Relaxed structures: W18O49

Biaxial strain was applied to W18O49 in the (001) plane. Positive strain is tensile. The atoms and the rest of the lattice relaxed, so that the only stress is the imposed one.

W18O49 (P2/m), relaxed in r2SCAN:
{"group": "P2/m", "cell": {"a": 14.051, "b": 3.786, "c": 17.717, "beta": 110.67}, "sites": [["O", "1f", 0, 0.5, 0.5], ["O", "2m", 0.0327, 0, 0.2774], ["O", "2m", 0.0728, 0, 0.0755], ["O", "2m", 0.1278, 0, 0.5864], ["O", "2m", 0.1969, 0, 0.9166], ["O", "2m", 0.2459, 0, 0.2565], ["O", "2m", 0.2841, 0, 0.4481], ["O", "2m", 0.3575, 0, 0.7808], ["O", "2m", 0.365, 0, 0.13], ["O", "2m", 0.4867, 0, 0.3609], ["O", "2n", 0.0353, 0.5, 0.6492], ["O", "2n", 0.0843, 0.5, 0.9629], ["O", "2n", 0.0918, 0.5, 0.8123], ["O", "2n", 0.0969, 0.5, 0.1935], ["O", "2n", 0.1753, 0.5, 0.3405], ["O", "2n", 0.2062, 0.5, 0.5154], ["O", "2n", 0.2245, 0.5, 0.1357], ["O", "2n", 0.2343, 0.5, 0.6879], ["O", "2n", 0.291, 0.5, 0.8579], ["O", "2n", 0.3043, 0.5, 0.0177], ["O", "2n", 0.3548, 0.5, 0.3683], ["O", "2n", 0.3823, 0.5, 0.2446], ["O", "2n", 0.4126, 0.5, 0.5347], ["O", "2n", 0.4183, 0.5, 0.6938], ["O", "2n", 0.4954, 0.5, 0.8526], ["W", "2n", 0.0242, 0.5, 0.2761], ["W", "2n", 0.0705, 0.5, 0.0723], ["W", "2n", 0.1244, 0.5, 0.5863], ["W", "2n", 0.2004, 0.5, 0.9137], ["W", "2n", 0.2458, 0.5, 0.2555], ["W", "2n", 0.2844, 0.5, 0.4527], ["W", "2n", 0.3523, 0.5, 0.7789], ["W", "2n", 0.3681, 0.5, 0.1275], ["W", "2n", 0.4945, 0.5, 0.3585]]}

W18O49 (P2/m), relaxed in PBEsol:
{"group": "P2/m", "cell": {"a": 14.047, "b": 3.788, "c": 17.703, "beta": 110.62}, "sites": [["O", "1f", 0, 0.5, 0.5], ["O", "2m", 0.0329, 0, 0.2777], ["O", "2m", 0.073, 0, 0.0754], ["O", "2m", 0.1278, 0, 0.5863], ["O", "2m", 0.1965, 0, 0.9166], ["O", "2m", 0.2458, 0, 0.2566], ["O", "2m", 0.2844, 0, 0.4482], ["O", "2m", 0.3572, 0, 0.781], ["O", "2m", 0.3652, 0, 0.13], ["O", "2m", 0.4868, 0, 0.3604], ["O", "2n", 0.0361, 0.5, 0.6495], ["O", "2n", 0.0838, 0.5, 0.9628], ["O", "2n", 0.0912, 0.5, 0.8126], ["O", "2n", 0.0969, 0.5, 0.1934], ["O", "2n", 0.1755, 0.5, 0.3405], ["O", "2n", 0.2059, 0.5, 0.5152], ["O", "2n", 0.2244, 0.5, 0.1358], ["O", "2n", 0.2349, 0.5, 0.6874], ["O", "2n", 0.2902, 0.5, 0.8576], ["O", "2n", 0.3035, 0.5, 0.0176], ["O", "2n", 0.3549, 0.5, 0.3685], ["O", "2n", 0.382, 0.5, 0.2446], ["O", "2n", 0.4121, 0.5, 0.5354], ["O", "2n", 0.4189, 0.5, 0.695], ["O", "2n", 0.4953, 0.5, 0.8527], ["W", "2n", 0.0246, 0.5, 0.2762], ["W", "2n", 0.0707, 0.5, 0.0725], ["W", "2n", 0.1247, 0.5, 0.5863], ["W", "2n", 0.1996, 0.5, 0.9138], ["W", "2n", 0.2457, 0.5, 0.2556], ["W", "2n", 0.2847, 0.5, 0.4526], ["W", "2n", 0.3528, 0.5, 0.7792], ["W", "2n", 0.3678, 0.5, 0.1276], ["W", "2n", 0.494, 0.5, 0.358]]}

W18O49 (P2/m), relaxed in r2SCAN+SOC:
{"group": "P2/m", "cell": {"a": 14.051, "b": 3.784, "c": 17.713, "beta": 110.66}, "sites": [["O", "1f", 0, 0.5, 0.5], ["O", "2m", 0.0328, 0, 0.2774], ["O", "2m", 0.0727, 0, 0.0756], ["O", "2m", 0.1279, 0, 0.5864], ["O", "2m", 0.1969, 0, 0.9166], ["O", "2m", 0.2458, 0, 0.2565], ["O", "2m", 0.2841, 0, 0.4481], ["O", "2m", 0.3578, 0, 0.7807], ["O", "2m", 0.3647, 0, 0.13], ["O", "2m", 0.4864, 0, 0.3609], ["O", "2n", 0.0353, 0.5, 0.6492], ["O", "2n", 0.0844, 0.5, 0.963], ["O", "2n", 0.0918, 0.5, 0.8124], ["O", "2n", 0.0968, 0.5, 0.1935], ["O", "2n", 0.1752, 0.5, 0.3404], ["O", "2n", 0.2061, 0.5, 0.5154], ["O", "2n", 0.2244, 0.5, 0.1356], ["O", "2n", 0.2343, 0.5, 0.6879], ["O", "2n", 0.2909, 0.5, 0.8578], ["O", "2n", 0.3044, 0.5, 0.0176], ["O", "2n", 0.3547, 0.5, 0.3683], ["O", "2n", 0.3823, 0.5, 0.2446], ["O", "2n", 0.4126, 0.5, 0.5348], ["O", "2n", 0.4184, 0.5, 0.6939], ["O", "2n", 0.4956, 0.5, 0.8527], ["W", "2n", 0.0242, 0.5, 0.2761], ["W", "2n", 0.0705, 0.5, 0.0724], ["W", "2n", 0.1244, 0.5, 0.5861], ["W", "2n", 0.2004, 0.5, 0.9137], ["W", "2n", 0.2458, 0.5, 0.2555], ["W", "2n", 0.2844, 0.5, 0.4527], ["W", "2n", 0.3522, 0.5, 0.7787], ["W", "2n", 0.3682, 0.5, 0.1275], ["W", "2n", 0.4944, 0.5, 0.3585]]}

W18O49 (P2/m), relaxed in HSE06:
{"group": "P2/m", "cell": {"a": 14.03, "b": 3.771, "c": 17.675, "beta": 110.71}, "sites": [["O", "1f", 0, 0.5, 0.5], ["O", "2m", 0.0325, 0, 0.2773], ["O", "2m", 0.0724, 0, 0.0754], ["O", "2m", 0.1278, 0, 0.5869], ["O", "2m", 0.1975, 0, 0.9164], ["O", "2m", 0.2456, 0, 0.2565], ["O", "2m", 0.2843, 0, 0.448], ["O", "2m", 0.3588, 0, 0.7814], ["O", "2m", 0.3641, 0, 0.1298], ["O", "2m", 0.486, 0, 0.361], ["O", "2n", 0.0364, 0.5, 0.6502], ["O", "2n", 0.0843, 0.5, 0.9632], ["O", "2n", 0.0916, 0.5, 0.8128], ["O", "2n", 0.0971, 0.5, 0.1935], ["O", "2n", 0.175, 0.5, 0.3403], ["O", "2n", 0.206, 0.5, 0.5148], ["O", "2n", 0.2242, 0.5, 0.1358], ["O", "2n", 0.2357, 0.5, 0.6878], ["O", "2n", 0.2903, 0.5, 0.8574], ["O", "2n", 0.3042, 0.5, 0.0176], ["O", "2n", 0.3541, 0.5, 0.3679], ["O", "2n", 0.3815, 0.5, 0.2444], ["O", "2n", 0.4117, 0.5, 0.5353], ["O", "2n", 0.4199, 0.5, 0.6944], ["O", "2n", 0.4965, 0.5, 0.853], ["W", "2n", 0.0239, 0.5, 0.2759], ["W", "2n", 0.0702, 0.5, 0.0721], ["W", "2n", 0.1238, 0.5, 0.5863], ["W", "2n", 0.201, 0.5, 0.9134], ["W", "2n", 0.2456, 0.5, 0.2555], ["W", "2n", 0.284, 0.5, 0.453], ["W", "2n", 0.3523, 0.5, 0.7784], ["W", "2n", 0.368, 0.5, 0.1276], ["W", "2n", 0.4942, 0.5, 0.3583]]}

W18O49 (P2/m), relaxed in HSE12:
{"group": "P2/m", "cell": {"a": 14.024, "b": 3.762, "c": 17.633, "beta": 110.68}, "sites": [["O", "1f", 0, 0.5, 0.5], ["O", "2m", 0.0326, 0, 0.2776], ["O", "2m", 0.0716, 0, 0.0755], ["O", "2m", 0.1282, 0, 0.5871], ["O", "2m", 0.1972, 0, 0.9161], ["O", "2m", 0.2452, 0, 0.2564], ["O", "2m", 0.2851, 0, 0.4479], ["O", "2m", 0.3609, 0, 0.7827], ["O", "2m", 0.362, 0, 0.1293], ["O", "2m", 0.4853, 0, 0.3608], ["O", "2n", 0.0368, 0.5, 0.6506], ["O", "2n", 0.0845, 0.5, 0.9634], ["O", "2n", 0.0913, 0.5, 0.813], ["O", "2n", 0.0969, 0.5, 0.1936], ["O", "2n", 0.1747, 0.5, 0.3404], ["O", "2n", 0.2062, 0.5, 0.5144], ["O", "2n", 0.2233, 0.5, 0.1357], ["O", "2n", 0.2368, 0.5, 0.6886], ["O", "2n", 0.2901, 0.5, 0.8573], ["O", "2n", 0.3035, 0.5, 0.0174], ["O", "2n", 0.3536, 0.5, 0.3674], ["O", "2n", 0.3807, 0.5, 0.2438], ["O", "2n", 0.4118, 0.5, 0.5362], ["O", "2n", 0.421, 0.5, 0.695], ["O", "2n", 0.4982, 0.5, 0.854], ["W", "2n", 0.0241, 0.5, 0.2761], ["W", "2n", 0.0699, 0.5, 0.0719], ["W", "2n", 0.123, 0.5, 0.5858], ["W", "2n", 0.201, 0.5, 0.9128], ["W", "2n", 0.2451, 0.5, 0.2553], ["W", "2n", 0.2843, 0.5, 0.4531], ["W", "2n", 0.3518, 0.5, 0.7775], ["W", "2n", 0.3679, 0.5, 0.1273], ["W", "2n", 0.4937, 0.5, 0.3582]]}

W18O49 (P2/m), -0.75% biaxial strain in the (001) plane, relaxed in r2SCAN:
{"group": "P2/m", "cell": {"a": 13.947, "b": 3.757, "c": 17.792, "beta": 110.53}, "sites": [["O", "1f", 0, 0.5, 0.5], ["O", "2m", 0.0318, 0, 0.2764], ["O", "2m", 0.0727, 0, 0.0754], ["O", "2m", 0.1281, 0, 0.5863], ["O", "2m", 0.1979, 0, 0.9176], ["O", "2m", 0.2458, 0, 0.2564], ["O", "2m", 0.2834, 0, 0.4469], ["O", "2m", 0.3566, 0, 0.7803], ["O", "2m", 0.3649, 0, 0.1303], ["O", "2m", 0.4872, 0, 0.3617], ["O", "2n", 0.0348, 0.5, 0.649], ["O", "2n", 0.0851, 0.5, 0.9634], ["O", "2n", 0.0933, 0.5, 0.8129], ["O", "2n", 0.0963, 0.5, 0.193], ["O", "2n", 0.1745, 0.5, 0.3398], ["O", "2n", 0.2061, 0.5, 0.5152], ["O", "2n", 0.2247, 0.5, 0.136], ["O", "2n", 0.2331, 0.5, 0.6879], ["O", "2n", 0.2921, 0.5, 0.8585], ["O", "2n", 0.3056, 0.5, 0.0182], ["O", "2n", 0.3548, 0.5, 0.3681], ["O", "2n", 0.3832, 0.5, 0.245], ["O", "2n", 0.4123, 0.5, 0.5343], ["O", "2n", 0.417, 0.5, 0.6933], ["O", "2n", 0.4944, 0.5, 0.852], ["W", "2n", 0.0229, 0.5, 0.2752], ["W", "2n", 0.0703, 0.5, 0.0723], ["W", "2n", 0.1245, 0.5, 0.5861], ["W", "2n", 0.2015, 0.5, 0.9147], ["W", "2n", 0.2458, 0.5, 0.2555], ["W", "2n", 0.2841, 0.5, 0.452], ["W", "2n", 0.3515, 0.5, 0.7785], ["W", "2n", 0.3682, 0.5, 0.1278], ["W", "2n", 0.4953, 0.5, 0.3589]]}

W18O49 (P2/m), -0.75% biaxial strain in the (001) plane, relaxed in PBEsol:
{"group": "P2/m", "cell": {"a": 13.942, "b": 3.759, "c": 17.774, "beta": 110.47}, "sites": [["O", "1f", 0, 0.5, 0.5], ["O", "2m", 0.032, 0, 0.2767], ["O", "2m", 0.0728, 0, 0.0755], ["O", "2m", 0.1281, 0, 0.5861], ["O", "2m", 0.1973, 0, 0.9178], ["O", "2m", 0.2457, 0, 0.2565], ["O", "2m", 0.2838, 0, 0.4471], ["O", "2m", 0.3562, 0, 0.7805], ["O", "2m", 0.3651, 0, 0.1304], ["O", "2m", 0.4873, 0, 0.3611], ["O", "2n", 0.0354, 0.5, 0.6492], ["O", "2n", 0.0846, 0.5, 0.9633], ["O", "2n", 0.0928, 0.5, 0.8132], ["O", "2n", 0.0963, 0.5, 0.1929], ["O", "2n", 0.1747, 0.5, 0.3398], ["O", "2n", 0.2057, 0.5, 0.515], ["O", "2n", 0.2246, 0.5, 0.1361], ["O", "2n", 0.2336, 0.5, 0.6875], ["O", "2n", 0.2914, 0.5, 0.8584], ["O", "2n", 0.3049, 0.5, 0.0182], ["O", "2n", 0.3549, 0.5, 0.3682], ["O", "2n", 0.3829, 0.5, 0.245], ["O", "2n", 0.412, 0.5, 0.535], ["O", "2n", 0.4174, 0.5, 0.6943], ["O", "2n", 0.4943, 0.5, 0.852], ["W", "2n", 0.0234, 0.5, 0.2754], ["W", "2n", 0.0705, 0.5, 0.0724], ["W", "2n", 0.1247, 0.5, 0.5861], ["W", "2n", 0.2009, 0.5, 0.9147], ["W", "2n", 0.2457, 0.5, 0.2555], ["W", "2n", 0.2844, 0.5, 0.452], ["W", "2n", 0.3519, 0.5, 0.7787], ["W", "2n", 0.368, 0.5, 0.1278], ["W", "2n", 0.4948, 0.5, 0.3585]]}

W18O49 (P2/m), -0.75% biaxial strain in the (001) plane, relaxed in r2SCAN+SOC:
{"group": "P2/m", "cell": {"a": 13.945, "b": 3.756, "c": 17.79, "beta": 110.52}, "sites": [["O", "1f", 0, 0.5, 0.5], ["O", "2m", 0.032, 0, 0.2763], ["O", "2m", 0.0727, 0, 0.0755], ["O", "2m", 0.1283, 0, 0.5864], ["O", "2m", 0.1978, 0, 0.9177], ["O", "2m", 0.2458, 0, 0.2564], ["O", "2m", 0.2835, 0, 0.4468], ["O", "2m", 0.3571, 0, 0.7803], ["O", "2m", 0.3646, 0, 0.1305], ["O", "2m", 0.4869, 0, 0.3616], ["O", "2n", 0.0344, 0.5, 0.6488], ["O", "2n", 0.0852, 0.5, 0.9635], ["O", "2n", 0.0934, 0.5, 0.8129], ["O", "2n", 0.0962, 0.5, 0.193], ["O", "2n", 0.1745, 0.5, 0.3397], ["O", "2n", 0.206, 0.5, 0.5152], ["O", "2n", 0.2247, 0.5, 0.1359], ["O", "2n", 0.2329, 0.5, 0.6881], ["O", "2n", 0.2922, 0.5, 0.8586], ["O", "2n", 0.3056, 0.5, 0.0182], ["O", "2n", 0.3548, 0.5, 0.3681], ["O", "2n", 0.3832, 0.5, 0.2449], ["O", "2n", 0.4123, 0.5, 0.5344], ["O", "2n", 0.4169, 0.5, 0.6933], ["O", "2n", 0.4946, 0.5, 0.8522], ["W", "2n", 0.0229, 0.5, 0.2752], ["W", "2n", 0.0705, 0.5, 0.0724], ["W", "2n", 0.1244, 0.5, 0.586], ["W", "2n", 0.2015, 0.5, 0.9146], ["W", "2n", 0.2459, 0.5, 0.2555], ["W", "2n", 0.2841, 0.5, 0.452], ["W", "2n", 0.3513, 0.5, 0.7784], ["W", "2n", 0.3683, 0.5, 0.1277], ["W", "2n", 0.4953, 0.5, 0.3589]]}

W18O49 (P2/m), -0.75% biaxial strain in the (001) plane, relaxed in HSE06:
{"group": "P2/m", "cell": {"a": 13.925, "b": 3.743, "c": 17.745, "beta": 110.56}, "sites": [["O", "1f", 0, 0.5, 0.5], ["O", "2m", 0.0317, 0, 0.2765], ["O", "2m", 0.0723, 0, 0.0755], ["O", "2m", 0.1282, 0, 0.5868], ["O", "2m", 0.1982, 0, 0.9175], ["O", "2m", 0.2456, 0, 0.2564], ["O", "2m", 0.2835, 0, 0.4469], ["O", "2m", 0.358, 0, 0.781], ["O", "2m", 0.3639, 0, 0.1299], ["O", "2m", 0.4866, 0, 0.3617], ["O", "2n", 0.0358, 0.5, 0.6499], ["O", "2n", 0.0851, 0.5, 0.9637], ["O", "2n", 0.0929, 0.5, 0.8133], ["O", "2n", 0.0966, 0.5, 0.1931], ["O", "2n", 0.1743, 0.5, 0.3396], ["O", "2n", 0.2056, 0.5, 0.5145], ["O", "2n", 0.2245, 0.5, 0.136], ["O", "2n", 0.2344, 0.5, 0.688], ["O", "2n", 0.2914, 0.5, 0.8579], ["O", "2n", 0.3057, 0.5, 0.0181], ["O", "2n", 0.3543, 0.5, 0.3678], ["O", "2n", 0.3825, 0.5, 0.2447], ["O", "2n", 0.4115, 0.5, 0.5349], ["O", "2n", 0.4183, 0.5, 0.6937], ["O", "2n", 0.4954, 0.5, 0.8523], ["W", "2n", 0.0227, 0.5, 0.275], ["W", "2n", 0.0701, 0.5, 0.072], ["W", "2n", 0.1238, 0.5, 0.5862], ["W", "2n", 0.2021, 0.5, 0.9144], ["W", "2n", 0.2457, 0.5, 0.2555], ["W", "2n", 0.2837, 0.5, 0.4524], ["W", "2n", 0.3514, 0.5, 0.7782], ["W", "2n", 0.368, 0.5, 0.1276], ["W", "2n", 0.495, 0.5, 0.3588]]}

W18O49 (P2/m), -0.75% biaxial strain in the (001) plane, relaxed in HSE12:
{"group": "P2/m", "cell": {"a": 13.918, "b": 3.733, "c": 17.709, "beta": 110.54}, "sites": [["O", "1f", 0, 0.5, 0.5], ["O", "2m", 0.0316, 0, 0.2765], ["O", "2m", 0.0716, 0, 0.0752], ["O", "2m", 0.1288, 0, 0.5873], ["O", "2m", 0.1982, 0, 0.9171], ["O", "2m", 0.245, 0, 0.2562], ["O", "2m", 0.2846, 0, 0.4466], ["O", "2m", 0.3608, 0, 0.7825], ["O", "2m", 0.3612, 0, 0.1296], ["O", "2m", 0.4856, 0, 0.3613], ["O", "2n", 0.0364, 0.5, 0.6505], ["O", "2n", 0.0853, 0.5, 0.9638], ["O", "2n", 0.093, 0.5, 0.8134], ["O", "2n", 0.0961, 0.5, 0.193], ["O", "2n", 0.1739, 0.5, 0.3397], ["O", "2n", 0.2059, 0.5, 0.5141], ["O", "2n", 0.2234, 0.5, 0.1359], ["O", "2n", 0.2357, 0.5, 0.6887], ["O", "2n", 0.2913, 0.5, 0.8579], ["O", "2n", 0.3051, 0.5, 0.0179], ["O", "2n", 0.3537, 0.5, 0.3671], ["O", "2n", 0.3816, 0.5, 0.2441], ["O", "2n", 0.4115, 0.5, 0.5357], ["O", "2n", 0.4195, 0.5, 0.6944], ["O", "2n", 0.4973, 0.5, 0.8535], ["W", "2n", 0.0227, 0.5, 0.2751], ["W", "2n", 0.0698, 0.5, 0.0719], ["W", "2n", 0.1231, 0.5, 0.5857], ["W", "2n", 0.2021, 0.5, 0.9139], ["W", "2n", 0.2451, 0.5, 0.2552], ["W", "2n", 0.2838, 0.5, 0.4524], ["W", "2n", 0.3509, 0.5, 0.7774], ["W", "2n", 0.3679, 0.5, 0.1275], ["W", "2n", 0.4945, 0.5, 0.3587]]}

W18O49 (P2/m), +0.75% biaxial strain in the (001) plane, relaxed in r2SCAN:
{"group": "P2/m", "cell": {"a": 14.158, "b": 3.814, "c": 17.646, "beta": 110.82}, "sites": [["O", "1f", 0, 0.5, 0.5], ["O", "2m", 0.0334, 0, 0.2784], ["O", "2m", 0.0728, 0, 0.0756], ["O", "2m", 0.1275, 0, 0.5864], ["O", "2m", 0.1963, 0, 0.9156], ["O", "2m", 0.2458, 0, 0.2567], ["O", "2m", 0.2844, 0, 0.4491], ["O", "2m", 0.3583, 0, 0.7813], ["O", "2m", 0.3651, 0, 0.1298], ["O", "2m", 0.4861, 0, 0.3605], ["O", "2n", 0.0362, 0.5, 0.6496], ["O", "2n", 0.0836, 0.5, 0.9625], ["O", "2n", 0.0903, 0.5, 0.8119], ["O", "2n", 0.0974, 0.5, 0.194], ["O", "2n", 0.1758, 0.5, 0.3411], ["O", "2n", 0.2063, 0.5, 0.5156], ["O", "2n", 0.2242, 0.5, 0.1354], ["O", "2n", 0.2357, 0.5, 0.6877], ["O", "2n", 0.2898, 0.5, 0.8571], ["O", "2n", 0.3031, 0.5, 0.0172], ["O", "2n", 0.3545, 0.5, 0.3685], ["O", "2n", 0.3814, 0.5, 0.2443], ["O", "2n", 0.4126, 0.5, 0.5352], ["O", "2n", 0.4201, 0.5, 0.6946], ["O", "2n", 0.4964, 0.5, 0.8534], ["W", "2n", 0.0252, 0.5, 0.277], ["W", "2n", 0.0705, 0.5, 0.0723], ["W", "2n", 0.1244, 0.5, 0.5863], ["W", "2n", 0.1994, 0.5, 0.9128], ["W", "2n", 0.2457, 0.5, 0.2555], ["W", "2n", 0.2846, 0.5, 0.4534], ["W", "2n", 0.3531, 0.5, 0.7792], ["W", "2n", 0.3682, 0.5, 0.1274], ["W", "2n", 0.4936, 0.5, 0.358]]}

W18O49 (P2/m), +0.75% biaxial strain in the (001) plane, relaxed in PBEsol:
{"group": "P2/m", "cell": {"a": 14.152, "b": 3.816, "c": 17.628, "beta": 110.75}, "sites": [["O", "1f", 0, 0.5, 0.5], ["O", "2m", 0.0337, 0, 0.2787], ["O", "2m", 0.0731, 0, 0.0755], ["O", "2m", 0.1275, 0, 0.5863], ["O", "2m", 0.1956, 0, 0.9156], ["O", "2m", 0.2458, 0, 0.2567], ["O", "2m", 0.2848, 0, 0.4493], ["O", "2m", 0.358, 0, 0.7814], ["O", "2m", 0.3652, 0, 0.1297], ["O", "2m", 0.4862, 0, 0.3599], ["O", "2n", 0.0366, 0.5, 0.6497], ["O", "2n", 0.083, 0.5, 0.9622], ["O", "2n", 0.0897, 0.5, 0.812], ["O", "2n", 0.0974, 0.5, 0.1939], ["O", "2n", 0.1761, 0.5, 0.3411], ["O", "2n", 0.2059, 0.5, 0.5155], ["O", "2n", 0.2241, 0.5, 0.1355], ["O", "2n", 0.2361, 0.5, 0.6872], ["O", "2n", 0.2891, 0.5, 0.8569], ["O", "2n", 0.3024, 0.5, 0.0171], ["O", "2n", 0.3547, 0.5, 0.3687], ["O", "2n", 0.3811, 0.5, 0.2443], ["O", "2n", 0.4122, 0.5, 0.5359], ["O", "2n", 0.4204, 0.5, 0.6956], ["O", "2n", 0.4963, 0.5, 0.8533], ["W", "2n", 0.0258, 0.5, 0.2772], ["W", "2n", 0.0707, 0.5, 0.0725], ["W", "2n", 0.1248, 0.5, 0.5863], ["W", "2n", 0.1986, 0.5, 0.9127], ["W", "2n", 0.2456, 0.5, 0.2556], ["W", "2n", 0.285, 0.5, 0.4533], ["W", "2n", 0.3536, 0.5, 0.7794], ["W", "2n", 0.3678, 0.5, 0.1274], ["W", "2n", 0.4931, 0.5, 0.3575]]}

W18O49 (P2/m), +0.75% biaxial strain in the (001) plane, relaxed in r2SCAN+SOC:
{"group": "P2/m", "cell": {"a": 14.155, "b": 3.812, "c": 17.643, "beta": 110.81}, "sites": [["O", "1f", 0, 0.5, 0.5], ["O", "2m", 0.0336, 0, 0.2784], ["O", "2m", 0.0728, 0, 0.0757], ["O", "2m", 0.1276, 0, 0.5865], ["O", "2m", 0.1961, 0, 0.9157], ["O", "2m", 0.2459, 0, 0.2567], ["O", "2m", 0.2846, 0, 0.4491], ["O", "2m", 0.3586, 0, 0.7813], ["O", "2m", 0.3649, 0, 0.1299], ["O", "2m", 0.4859, 0, 0.3604], ["O", "2n", 0.036, 0.5, 0.6495], ["O", "2n", 0.0837, 0.5, 0.9625], ["O", "2n", 0.0903, 0.5, 0.8119], ["O", "2n", 0.0974, 0.5, 0.194], ["O", "2n", 0.1758, 0.5, 0.3411], ["O", "2n", 0.2062, 0.5, 0.5155], ["O", "2n", 0.2241, 0.5, 0.1354], ["O", "2n", 0.2356, 0.5, 0.6878], ["O", "2n", 0.2898, 0.5, 0.8571], ["O", "2n", 0.303, 0.5, 0.0172], ["O", "2n", 0.3546, 0.5, 0.3686], ["O", "2n", 0.3814, 0.5, 0.2442], ["O", "2n", 0.4126, 0.5, 0.5353], ["O", "2n", 0.42, 0.5, 0.6947], ["O", "2n", 0.4966, 0.5, 0.8536], ["W", "2n", 0.0252, 0.5, 0.277], ["W", "2n", 0.0706, 0.5, 0.0724], ["W", "2n", 0.1244, 0.5, 0.5862], ["W", "2n", 0.1993, 0.5, 0.9128], ["W", "2n", 0.2458, 0.5, 0.2555], ["W", "2n", 0.2847, 0.5, 0.4533], ["W", "2n", 0.353, 0.5, 0.779], ["W", "2n", 0.3683, 0.5, 0.1274], ["W", "2n", 0.4936, 0.5, 0.358]]}

W18O49 (P2/m), +0.75% biaxial strain in the (001) plane, relaxed in HSE12:
{"group": "P2/m", "cell": {"a": 14.128, "b": 3.79, "c": 17.562, "beta": 110.81}, "sites": [["O", "1f", 0, 0.5, 0.5], ["O", "2m", 0.0331, 0, 0.2784], ["O", "2m", 0.0719, 0, 0.0757], ["O", "2m", 0.1278, 0, 0.5872], ["O", "2m", 0.1963, 0, 0.9151], ["O", "2m", 0.2451, 0, 0.2565], ["O", "2m", 0.2855, 0, 0.4489], ["O", "2m", 0.3615, 0, 0.783], ["O", "2m", 0.3621, 0, 0.1291], ["O", "2m", 0.4848, 0, 0.3602], ["O", "2n", 0.0371, 0.5, 0.6508], ["O", "2n", 0.0837, 0.5, 0.9629], ["O", "2n", 0.0901, 0.5, 0.8125], ["O", "2n", 0.0973, 0.5, 0.194], ["O", "2n", 0.1752, 0.5, 0.3411], ["O", "2n", 0.2065, 0.5, 0.5148], ["O", "2n", 0.2228, 0.5, 0.1356], ["O", "2n", 0.2382, 0.5, 0.6886], ["O", "2n", 0.2892, 0.5, 0.8568], ["O", "2n", 0.3018, 0.5, 0.017], ["O", "2n", 0.3535, 0.5, 0.3675], ["O", "2n", 0.3798, 0.5, 0.2435], ["O", "2n", 0.4119, 0.5, 0.5366], ["O", "2n", 0.4226, 0.5, 0.6959], ["O", "2n", 0.4995, 0.5, 0.8549], ["W", "2n", 0.0253, 0.5, 0.277], ["W", "2n", 0.07, 0.5, 0.072], ["W", "2n", 0.1229, 0.5, 0.5857], ["W", "2n", 0.1999, 0.5, 0.9118], ["W", "2n", 0.245, 0.5, 0.2553], ["W", "2n", 0.2846, 0.5, 0.4537], ["W", "2n", 0.3523, 0.5, 0.7777], ["W", "2n", 0.3678, 0.5, 0.1272], ["W", "2n", 0.4928, 0.5, 0.3578]]}

W18O49 (P2/m), +1.5% biaxial strain in the (001) plane, relaxed in r2SCAN:
{"group": "P2/m", "cell": {"a": 14.263, "b": 3.843, "c": 17.575, "beta": 110.96}, "sites": [["O", "1f", 0, 0.5, 0.5], ["O", "2m", 0.0342, 0, 0.2794], ["O", "2m", 0.0728, 0, 0.0758], ["O", "2m", 0.1272, 0, 0.5865], ["O", "2m", 0.1955, 0, 0.9146], ["O", "2m", 0.2458, 0, 0.2568], ["O", "2m", 0.2849, 0, 0.4501], ["O", "2m", 0.3592, 0, 0.7817], ["O", "2m", 0.365, 0, 0.1295], ["O", "2m", 0.4855, 0, 0.3599], ["O", "2n", 0.0367, 0.5, 0.6499], ["O", "2n", 0.0829, 0.5, 0.9621], ["O", "2n", 0.089, 0.5, 0.8114], ["O", "2n", 0.0979, 0.5, 0.1945], ["O", "2n", 0.1764, 0.5, 0.3418], ["O", "2n", 0.2063, 0.5, 0.5158], ["O", "2n", 0.2237, 0.5, 0.1353], ["O", "2n", 0.2369, 0.5, 0.6876], ["O", "2n", 0.2887, 0.5, 0.8564], ["O", "2n", 0.3019, 0.5, 0.0167], ["O", "2n", 0.3543, 0.5, 0.3687], ["O", "2n", 0.3805, 0.5, 0.244], ["O", "2n", 0.4127, 0.5, 0.5357], ["O", "2n", 0.4216, 0.5, 0.6953], ["O", "2n", 0.4976, 0.5, 0.8541], ["W", "2n", 0.0263, 0.5, 0.2778], ["W", "2n", 0.0706, 0.5, 0.0724], ["W", "2n", 0.1243, 0.5, 0.5863], ["W", "2n", 0.1985, 0.5, 0.9119], ["W", "2n", 0.2456, 0.5, 0.2556], ["W", "2n", 0.2849, 0.5, 0.454], ["W", "2n", 0.3537, 0.5, 0.7793], ["W", "2n", 0.3683, 0.5, 0.1273], ["W", "2n", 0.4928, 0.5, 0.3575]]}

W18O49 (P2/m), +1.5% biaxial strain in the (001) plane, relaxed in PBEsol:
{"group": "P2/m", "cell": {"a": 14.258, "b": 3.844, "c": 17.556, "beta": 110.89}, "sites": [["O", "1f", 0, 0.5, 0.5], ["O", "2m", 0.0345, 0, 0.2797], ["O", "2m", 0.0731, 0, 0.0757], ["O", "2m", 0.1273, 0, 0.5864], ["O", "2m", 0.1949, 0, 0.9146], ["O", "2m", 0.2457, 0, 0.2569], ["O", "2m", 0.2852, 0, 0.4503], ["O", "2m", 0.3588, 0, 0.7818], ["O", "2m", 0.3652, 0, 0.1294], ["O", "2m", 0.4856, 0, 0.3593], ["O", "2n", 0.0371, 0.5, 0.6499], ["O", "2n", 0.0823, 0.5, 0.9618], ["O", "2n", 0.0884, 0.5, 0.8115], ["O", "2n", 0.0979, 0.5, 0.1944], ["O", "2n", 0.1766, 0.5, 0.3417], ["O", "2n", 0.206, 0.5, 0.5157], ["O", "2n", 0.2237, 0.5, 0.1353], ["O", "2n", 0.2372, 0.5, 0.6872], ["O", "2n", 0.2881, 0.5, 0.8562], ["O", "2n", 0.3013, 0.5, 0.0165], ["O", "2n", 0.3545, 0.5, 0.3689], ["O", "2n", 0.3802, 0.5, 0.244], ["O", "2n", 0.4123, 0.5, 0.5364], ["O", "2n", 0.4218, 0.5, 0.6963], ["O", "2n", 0.4973, 0.5, 0.854], ["W", "2n", 0.0268, 0.5, 0.2781], ["W", "2n", 0.0708, 0.5, 0.0725], ["W", "2n", 0.1247, 0.5, 0.5863], ["W", "2n", 0.1977, 0.5, 0.9118], ["W", "2n", 0.2455, 0.5, 0.2557], ["W", "2n", 0.2852, 0.5, 0.4539], ["W", "2n", 0.3543, 0.5, 0.7796], ["W", "2n", 0.3679, 0.5, 0.1273], ["W", "2n", 0.4923, 0.5, 0.357]]}
